Crystal record: HgGeS (Cmcm)

This crystal was derived from HgGeSe (C2/m) by replacing Se by S.

Method
PBEsol: plane-wave DFT (GPAW), gave the structure

Computing times, on virtual CPUs of a shared Intel Xeon server
Method | k-points | One run
PBEsol (GPAW) | 7×7×7 | 3.3 min on 4 CPUs
TM (VASP) | 7×7×7 | not given
One run is the wall time to compute the 6-atom cell from scratch, at fixed geometry with those k-points, plus any analysis of its bands, orbitals and charges, which differs between methods.

A machine-learned potential finds that this structure, once disturbed, distorts and gains at least 36 meV per atom. The formation energy's elemental references include the S8 molecule.

Structure
{"space_group": "Cmcm (No. 63)", "abc_angstrom": [3.703, 20.366, 3.801], "angles": [90, 90, 90], "sites": [["Ge", "4c", 0, 0.3144, 0.25], ["S", "4c", 0, 0.1955, 0.25], ["Hg", "4c", 0, 0.0586, 0.75]]}

Properties
Method | Formation energy (eV/atom) | Volume per atom (Å³)
PBEsol | −0.130 | 23.88

It has no band gap in PBEsol. r2SCAN in the program VASP has no result, as its relaxation didn't settle in 14 steps. The machine-learned potential MACE-MPA-0 has no result, as it relaxes the parent to another structure.